Relaxed structures: La2Au4ZnGa3

In La2Au4ZnGa3, one Ga atom in 12 (5-fold site) was replaced by Li, Cd or In. All runs used one cell of 40 atoms, in which the atoms and the lattice relaxed.

La2Au4ZnGa3 (P-4m2), relaxed in r2SCAN:
{"group": "P-4m2", "cell": {"a": 4.482, "c": 10.35}, "sites": [["Au", "1a", 0, 0, 0], ["Au", "1b", 0.5, 0.5, 0], ["Au", "2g", 0, 0.5, 0.6272], ["Ga", "1d", 0, 0, 0.5], ["Ga", "2g", 0, 0.5, 0.8699], ["La", "2g", 0, 0.5, 0.2519], ["Zn", "1c", 0.5, 0.5, 0.5]]}

La2Au4ZnGa3 (P-4m2), relaxed in PBEsol:
{"group": "P-4m2", "cell": {"a": 4.438, "c": 10.296}, "sites": [["Au", "1a", 0, 0, 0], ["Au", "1b", 0.5, 0.5, 0], ["Au", "2g", 0, 0.5, 0.6277], ["Ga", "1d", 0, 0, 0.5], ["Ga", "2g", 0, 0.5, 0.8692], ["La", "2g", 0, 0.5, 0.2526], ["Zn", "1c", 0.5, 0.5, 0.5]]}

La2Au4ZnGa3 (P-4m2), relaxed in HSE06:
{"group": "P-4m2", "cell": {"a": 4.495, "c": 10.378}, "sites": [["Au", "1a", 0, 0, 0], ["Au", "1b", 0.5, 0.5, 0], ["Au", "2g", 0, 0.5, 0.6281], ["Ga", "1d", 0, 0, 0.5], ["Ga", "2g", 0, 0.5, 0.8702], ["La", "2g", 0, 0.5, 0.2512], ["Zn", "1c", 0.5, 0.5, 0.5]]}

Li substituting for Ga (5-fold site) in La2Au4ZnGa3 (P-4m2), 1 in 12, relaxed in r2SCAN:
40
Lattice="0 8.9618 0 -8.9573 0 0 4.4787 4.4809 10.3527" pbc="T T T"
Au -4.479 0.096 0.028
Au -4.479 4.385 0.028
Au -6.813 6.721 0.032
Au -2.144 6.721 0.032
Ga -6.717 4.48 1.338
Ga -2.24 4.48 1.338
Ga -6.717 8.962 1.338
Ga -2.24 8.962 1.338
La 0 2.24 2.502
La -4.479 6.721 2.517
La -4.479 2.24 2.693
La 0 6.721 2.7
Au -6.73 4.47 3.855
Au -2.227 4.47 3.855
Au -6.73 8.973 3.855
Au -2.227 8.973 3.855
Ga 0 4.411 5.191
Ga -4.479 4.531 5.157
Zn -6.654 6.721 5.16
Zn -2.303 6.721 5.16
Ga -4.479 8.912 5.157
Ga 0 9.032 5.191
Zn -2.167 11.202 5.188
Zn 2.167 11.202 5.188
Au 0 6.721 6.382
Au -4.479 11.202 6.388
Au -4.479 6.721 6.557
Au 0 11.202 6.658
La -2.231 4.481 7.736
La 2.231 4.481 7.736
La -2.231 8.961 7.736
La 2.231 8.961 7.736
Ga 0 6.721 8.899
Ga -4.479 11.202 8.893
Ga -4.479 6.721 9.049
Li 0 11.202 9.248
Au -2.213 6.721 10.332
Au 2.213 6.721 10.332
Au -4.479 8.994 10.337
Au -4.479 13.411 10.337

Li substituting for Ga (5-fold site) in La2Au4ZnGa3 (P-4m2), 1 in 12, relaxed in PBEsol:
40
Lattice="0 8.8721 0 -8.8681 0 0 4.4341 4.4361 10.2877" pbc="T T T"
Au -4.434 0.05 0.015
Au -4.434 4.386 0.015
Au -6.7 6.654 0.018
Au -2.168 6.654 0.018
Ga -6.653 4.434 1.337
Ga -2.215 4.434 1.337
Ga -6.653 8.874 1.337
Ga -2.215 8.874 1.337
La 0 2.218 2.503
La -4.434 6.654 2.529
La -4.434 2.218 2.664
La 0 6.654 2.67
Au -6.663 4.425 3.826
Au -2.206 4.425 3.826
Au -6.663 8.883 3.826
Au -2.206 8.883 3.826
Ga -4.434 4.475 5.127
Zn -6.603 6.654 5.129
Zn -2.265 6.654 5.129
Ga -4.434 8.833 5.127
Ga 0 4.377 5.161
Ga 0 8.932 5.161
Zn -2.157 11.09 5.157
Zn 2.157 11.09 5.157
Au 0 6.654 6.373
Au -4.434 11.09 6.377
Au -4.434 6.654 6.509
Au 0 11.09 6.606
La -2.212 4.44 7.679
La 2.212 4.44 7.679
La -2.212 8.868 7.679
La 2.212 8.868 7.679
Ga 0 6.654 8.867
Ga -4.434 11.09 8.862
Ga -4.434 6.654 8.984
Li 0 11.09 9.128
Au -2.19 6.654 10.274
Au 2.19 6.654 10.274
Au -4.434 8.904 10.275
Au -4.434 13.276 10.275

Li substituting for Ga (5-fold site) in La2Au4ZnGa3 (P-4m2), 1 in 12, relaxed in HSE06:
40
Lattice="0 9.0038 0 -8.9923 0 0 4.4962 4.5019 10.3563" pbc="T T T"
Au -4.496 0.118 0.03
Au -4.496 4.384 0.03
Au -6.861 6.753 0.036
Au -2.132 6.753 0.036
Ga -6.741 4.503 1.335
Ga -2.251 4.503 1.335
Ga -6.741 9.002 1.335
Ga -2.251 9.002 1.335
La 0 2.251 2.479
La -4.496 6.753 2.502
La -4.496 2.251 2.696
La 0 6.753 2.707
Au -6.758 4.49 3.852
Au -2.234 4.49 3.852
Au -6.758 9.015 3.852
Au -2.234 9.015 3.852
Ga 0 4.416 5.198
Ga -4.496 4.564 5.157
Zn -6.661 6.753 5.159
Zn -2.331 6.753 5.159
Ga -4.496 8.942 5.157
Ga 0 9.09 5.198
Zn -2.16 11.255 5.189
Zn 2.16 11.255 5.189
Au 0 6.753 6.359
Au -4.496 11.255 6.368
Au -4.496 6.753 6.587
Au 0 11.255 6.69
La -2.243 4.51 7.748
La 2.243 4.51 7.748
La -2.243 8.996 7.748
La 2.243 8.996 7.748
Ga 0 6.753 8.879
Ga -4.496 11.255 8.873
Ga -4.496 6.753 9.079
Li 0 11.255 9.284
Au -2.212 6.753 10.334
Au 2.212 6.753 10.334
Au -4.496 9.048 10.338
Au -4.496 13.461 10.338

Cd substituting for Ga (5-fold site) in La2Au4ZnGa3 (P-4m2), 1 in 12, relaxed in r2SCAN:
40
Lattice="0 8.9743 0 -8.9733 0 0 4.4866 4.4871 10.4298" pbc="T T T"
Au -4.487 0.256 0.111
Au -4.487 4.231 0.111
Au -6.989 6.731 0.121
Au -1.984 6.731 0.121
Ga -6.732 4.482 1.358
Ga -2.241 4.482 1.358
Ga -6.732 8.98 1.358
Ga -2.241 8.98 1.358
La -4.487 6.731 2.511
La 0 2.244 2.552
La -4.487 2.244 2.755
La 0 6.731 2.78
Au -6.737 4.479 3.881
Au -2.236 4.479 3.881
Au -6.737 8.982 3.881
Au -2.236 8.982 3.881
Zn -2.184 2.244 5.21
Zn 2.184 2.244 5.21
Ga 0 4.422 5.214
Ga -4.487 4.558 5.192
Zn -6.641 6.731 5.194
Zn -2.332 6.731 5.194
Ga -4.487 8.904 5.192
Ga 0 9.039 5.214
Au 0 6.731 6.397
Au -4.487 11.218 6.409
Au -4.487 6.731 6.623
Au 0 11.218 6.614
La -2.242 4.493 7.775
La 2.242 4.493 7.775
La -2.242 8.969 7.775
La 2.242 8.969 7.775
Ga 0 6.731 8.906
Ga -4.487 11.218 8.905
Ga -4.487 6.731 9.111
Cd 0 11.218 9.329
Au -4.487 4.476 10.395
Au -2.238 6.731 10.387
Au 2.238 6.731 10.387
Au -4.487 8.986 10.395

Cd substituting for Ga (5-fold site) in La2Au4ZnGa3 (P-4m2), 1 in 12, relaxed in PBEsol:
40
Lattice="0 8.8895 0 -8.8883 0 0 4.4442 4.4447 10.3582" pbc="T T T"
Au -4.444 0.251 0.11
Au -4.444 4.194 0.11
Au -6.919 6.667 0.119
Au -1.97 6.667 0.119
Ga -6.672 4.436 1.355
Ga -2.216 4.436 1.355
Ga -6.672 8.898 1.355
Ga -2.216 8.898 1.355
La 0 2.222 2.545
La -4.444 6.667 2.497
La -4.444 2.222 2.74
La 0 6.667 2.76
Au -6.673 4.438 3.851
Au -2.215 4.438 3.851
Au -6.673 8.897 3.851
Au -2.215 8.897 3.851
Zn -2.161 2.222 5.175
Zn 2.161 2.222 5.175
Ga 0 4.379 5.178
Ga -4.444 4.512 5.156
Zn -6.585 6.667 5.157
Zn -2.303 6.667 5.157
Ga -4.444 8.822 5.156
Ga 0 8.955 5.178
Au 0 6.667 6.359
Au -4.444 11.112 6.368
Au -4.444 6.667 6.575
Au 0 11.112 6.581
La -2.218 4.447 7.716
La 2.218 4.447 7.716
La -2.218 8.888 7.716
La 2.218 8.888 7.716
Ga 0 6.667 8.841
Ga -4.444 11.112 8.841
Ga -4.444 6.667 9.039
Cd 0 11.112 9.264
Au -4.444 4.434 10.321
Au -2.216 6.667 10.315
Au 2.216 6.667 10.315
Au -4.444 8.9 10.321

Cd substituting for Ga (5-fold site) in La2Au4ZnGa3 (P-4m2), 1 in 12, relaxed in HSE06:
40
Lattice="0 8.9937 0 -8.9916 0 0 4.4958 4.4968 10.4716" pbc="T T T"
Au -4.496 0.267 0.109
Au -4.496 4.23 0.109
Au -7.014 6.745 0.121
Au -1.977 6.745 0.121
Ga -6.746 4.492 1.362
Ga -2.246 4.492 1.362
Ga -6.746 8.999 1.362
Ga -2.246 8.999 1.362
La 0 2.248 2.547
La -4.496 6.745 2.51
La -4.496 2.248 2.77
La 0 6.745 2.799
Au -6.751 4.49 3.887
Au -2.241 4.49 3.887
Au -6.751 9 3.887
Au -2.241 9 3.887
Zn -2.177 2.248 5.229
Zn 2.177 2.248 5.229
Ga 0 4.422 5.234
Ga -4.496 4.577 5.213
Zn -6.639 6.745 5.217
Zn -2.353 6.745 5.217
Ga -4.496 8.914 5.213
Ga 0 9.069 5.234
Au 0 6.745 6.412
Au -4.496 11.242 6.426
Au -4.496 6.745 6.682
Au 0 11.242 6.663
La -2.245 4.503 7.811
La 2.245 4.503 7.811
La -2.245 8.988 7.811
La 2.245 8.988 7.811
Ga 0 6.745 8.928
Ga -4.496 11.242 8.926
Ga -4.496 6.745 9.167
Cd 0 11.242 9.38
Au -2.235 6.745 10.43
Au 2.235 6.745 10.43
Au -4.496 9.013 10.438
Au -4.496 13.471 10.438

In substituting for Ga (5-fold site) in La2Au4ZnGa3 (P-4m2), 1 in 12, relaxed in r2SCAN:
40
Lattice="0 8.984 0 -8.9824 0 0 4.4912 4.492 10.4115" pbc="T T T"
Au -4.491 0.227 0.088
Au -4.491 4.265 0.088
Au -6.962 6.738 0.099
Au -2.02 6.738 0.099
Ga -6.741 4.486 1.359
Ga -2.241 4.486 1.359
Ga -6.741 8.99 1.359
Ga -2.241 8.99 1.359
La 0 2.246 2.549
La -4.491 6.738 2.522
La -4.491 2.246 2.75
La 0 6.738 2.766
Au -6.739 4.488 3.879
Au -2.243 4.488 3.879
Au -6.739 8.988 3.879
Au -2.243 8.988 3.879
Zn -2.184 2.246 5.202
Zn 2.184 2.246 5.202
Ga 0 4.429 5.201
Ga -4.491 4.563 5.191
Zn -6.652 6.738 5.19
Zn -2.33 6.738 5.19
Ga -4.491 8.913 5.191
Ga 0 9.047 5.201
Au 0 6.738 6.389
Au -4.491 11.23 6.4
Au -4.491 6.738 6.624
Au 0 11.23 6.587
La -2.261 4.509 7.758
La 2.261 4.509 7.758
La -2.261 8.967 7.758
La 2.261 8.967 7.758
Ga 0 6.738 8.896
Ga -4.491 11.23 8.901
Ga -4.491 6.738 9.124
In 0 11.23 9.267
Au -2.225 6.738 10.382
Au 2.225 6.738 10.382
Au -4.491 9.01 10.382
Au -4.491 13.45 10.382

In substituting for Ga (5-fold site) in La2Au4ZnGa3 (P-4m2), 1 in 12, relaxed in PBEsol:
40
Lattice="0 8.9009 0 -8.8974 0 0 4.4487 4.4504 10.3449" pbc="T T T"
Au -4.449 0.232 0.093
Au -4.449 4.218 0.093
Au -6.904 6.676 0.104
Au -1.993 6.676 0.104
Ga -6.68 4.442 1.356
Ga -2.217 4.442 1.356
Ga -6.68 8.91 1.356
Ga -2.217 8.91 1.356
La 0 2.225 2.54
La -4.449 6.676 2.506
La -4.449 2.225 2.74
La 0 6.676 2.754
Au -6.677 4.445 3.851
Au -2.221 4.445 3.851
Au -6.677 8.906 3.851
Au -2.221 8.906 3.851
Zn -2.16 2.225 5.17
Zn 2.16 2.225 5.17
Ga 0 4.384 5.171
Ga -4.449 4.521 5.156
Zn -6.592 6.676 5.154
Zn -2.306 6.676 5.154
Ga -4.449 8.831 5.156
Ga 0 8.967 5.171
Au 0 6.676 6.348
Au -4.449 11.126 6.357
Au -4.449 6.676 6.579
Au 0 11.126 6.563
La -2.237 4.465 7.702
La 2.237 4.465 7.702
La -2.237 8.886 7.702
La 2.237 8.886 7.702
Ga 0 6.676 8.829
Ga -4.449 11.126 8.833
Ga -4.449 6.676 9.054
In 0 11.126 9.218
Au -2.205 6.676 10.312
Au 2.205 6.676 10.312
Au -4.449 8.924 10.311
Au -4.449 13.328 10.311

In substituting for Ga (5-fold site) in La2Au4ZnGa3 (P-4m2), 1 in 12, relaxed in HSE06:
40
Lattice="0 9.0013 0 -9.0009 0 0 4.5005 4.5007 10.4525" pbc="T T T"
Au -4.5 0.234 0.082
Au -4.5 4.266 0.082
Au -6.984 6.751 0.093
Au -2.017 6.751 0.093
Ga -6.754 4.495 1.361
Ga -2.247 4.495 1.361
Ga -6.754 9.006 1.361
Ga -2.247 9.006 1.361
La 0 2.25 2.539
La -4.5 6.751 2.515
La -4.5 2.25 2.769
La 0 6.751 2.788
Au -6.752 4.497 3.884
Au -2.249 4.497 3.884
Au -6.752 9.005 3.884
Au -2.249 9.005 3.884
Zn -2.17 2.25 5.222
Zn 2.17 2.25 5.222
Ga 0 4.422 5.221
Ga -4.5 4.586 5.214
Zn -6.645 6.751 5.215
Zn -2.356 6.751 5.215
Ga -4.5 8.916 5.214
Ga 0 9.08 5.221
Au 0 6.751 6.399
Au -4.5 11.252 6.41
Au 0 11.252 6.646
Au -4.5 6.751 6.689
La -2.263 4.515 7.795
La 2.263 4.515 7.795
La -2.263 8.987 7.795
La 2.263 8.987 7.795
Ga 0 6.751 8.914
Ga -4.5 11.252 8.918
Ga -4.5 6.751 9.187
In 0 11.252 9.319
Au -2.218 6.751 10.425
Au 2.218 6.751 10.425
Au -4.5 9.04 10.427
Au -4.5 13.464 10.427
